Relaxed structures: CoGe

Biaxial strain was applied to CoGe in the (010) plane. Positive strain is tensile. The atoms and the rest of the lattice relaxed, so that the only stress is the imposed one.

CoGe (Pnma), relaxed in r2SCAN+rVV10+SOC:
{"group": "Pnma", "cell": {"a": 5.351, "b": 3.124, "c": 6.078}, "sites": [["Co", "4c", 0.0034, 0.25, 0.7985], ["Ge", "4c", 0.1952, 0.25, 0.4335]]}

CoGe (Pnma), -1% biaxial strain in the (010) plane, relaxed in r2SCAN:
{"group": "Pnma", "cell": {"a": 5.3, "b": 3.199, "c": 6.033}, "sites": [["Co", "4c", 0.0042, 0.25, 0.7973], ["Ge", "4c", 0.1955, 0.25, 0.4304]]}

CoGe (Pnma), -1% biaxial strain in the (010) plane, relaxed in PBEsol:
{"group": "Pnma", "cell": {"a": 5.312, "b": 3.185, "c": 5.98}, "sites": [["Co", "4c", 0.0057, 0.25, 0.7996], ["Ge", "4c", 0.1953, 0.25, 0.4293]]}

CoGe (Pnma), -1% biaxial strain in the (010) plane, relaxed in r2SCAN+rVV10+SOC:
{"group": "Pnma", "cell": {"a": 5.298, "b": 3.177, "c": 6.017}, "sites": [["Co", "4c", 0.0045, 0.25, 0.7982], ["Ge", "4c", 0.1949, 0.25, 0.4309]]}

CoGe (Pnma), -1% biaxial strain in the (010) plane, relaxed in HSE06:
{"group": "Pnma", "cell": {"a": 5.335, "b": 3.056, "c": 6.119}, "sites": [["Co", "4c", 0.0009, 0.25, 0.7966], ["Ge", "4c", 0.1957, 0.25, 0.4369]]}

CoGe (Pnma), -2% biaxial strain in the (010) plane, relaxed in r2SCAN:
{"group": "Pnma", "cell": {"a": 5.247, "b": 3.267, "c": 5.972}, "sites": [["Co", "4c", 0.005, 0.25, 0.796], ["Ge", "4c", 0.1961, 0.25, 0.4266]]}

CoGe (Pnma), -2% biaxial strain in the (010) plane, relaxed in PBEsol:
{"group": "Pnma", "cell": {"a": 5.259, "b": 3.253, "c": 5.92}, "sites": [["Co", "4c", 0.0065, 0.25, 0.7988], ["Ge", "4c", 0.1954, 0.25, 0.4254]]}

CoGe (Pnma), -2% biaxial strain in the (010) plane, relaxed in r2SCAN+rVV10+SOC:
{"group": "Pnma", "cell": {"a": 5.244, "b": 3.242, "c": 5.956}, "sites": [["Co", "4c", 0.0053, 0.25, 0.7973], ["Ge", "4c", 0.1951, 0.25, 0.4273]]}

CoGe (Pnma), -2% biaxial strain in the (010) plane, relaxed in HSE06:
{"group": "Pnma", "cell": {"a": 5.281, "b": 3.123, "c": 6.057}, "sites": [["Co", "4c", 0.0024, 0.25, 0.7962], ["Ge", "4c", 0.1957, 0.25, 0.4334]]}

CoGe (Pnma), -3% biaxial strain in the (010) plane, relaxed in r2SCAN:
{"group": "Pnma", "cell": {"a": 5.193, "b": 3.343, "c": 5.911}, "sites": [["Co", "4c", 0.0055, 0.25, 0.7941], ["Ge", "4c", 0.1974, 0.25, 0.422]]}

CoGe (Pnma), -3% biaxial strain in the (010) plane, relaxed in PBEsol:
{"group": "Pnma", "cell": {"a": 5.205, "b": 3.326, "c": 5.859}, "sites": [["Co", "4c", 0.0073, 0.25, 0.7976], ["Ge", "4c", 0.1958, 0.25, 0.4208]]}

CoGe (Pnma), -3% biaxial strain in the (010) plane, relaxed in r2SCAN+rVV10+SOC:
{"group": "Pnma", "cell": {"a": 5.191, "b": 3.317, "c": 5.896}, "sites": [["Co", "4c", 0.0059, 0.25, 0.7956], ["Ge", "4c", 0.1962, 0.25, 0.4228]]}

CoGe (Pnma), -3% biaxial strain in the (010) plane, relaxed in HSE06:
{"group": "Pnma", "cell": {"a": 5.227, "b": 3.187, "c": 5.995}, "sites": [["Co", "4c", 0.0036, 0.25, 0.7957], ["Ge", "4c", 0.1958, 0.25, 0.4298]]}

CoGe (Pnma), -3% biaxial strain in the (010) plane, other dimensions held, relaxed in r2SCAN:
{"group": "Pnma", "cell": {"a": 5.193, "b": 3.145, "c": 5.911}, "sites": [["Co", "4c", 0.0059, 0.25, 0.7997], ["Ge", "4c", 0.1928, 0.25, 0.4301]]}

CoGe (Pnma), -3% biaxial strain in the (010) plane, other dimensions held, relaxed in PBEsol:
{"group": "Pnma", "cell": {"a": 5.205, "b": 3.128, "c": 5.859}, "sites": [["Co", "4c", 0.0072, 0.25, 0.802], ["Ge", "4c", 0.1925, 0.25, 0.4292]]}

CoGe (Pnma), -3% biaxial strain in the (010) plane, other dimensions held, relaxed in r2SCAN+rVV10+SOC:
{"group": "Pnma", "cell": {"a": 5.191, "b": 3.124, "c": 5.896}, "sites": [["Co", "4c", 0.0061, 0.25, 0.8005], ["Ge", "4c", 0.1923, 0.25, 0.4306]]}

CoGe (Pnma), -3% biaxial strain in the (010) plane, other dimensions held, relaxed in HSE06:
{"group": "Pnma", "cell": {"a": 5.227, "b": 3.015, "c": 5.995}, "sites": [["Co", "4c", 0.0029, 0.25, 0.7983], ["Ge", "4c", 0.1941, 0.25, 0.4367]]}
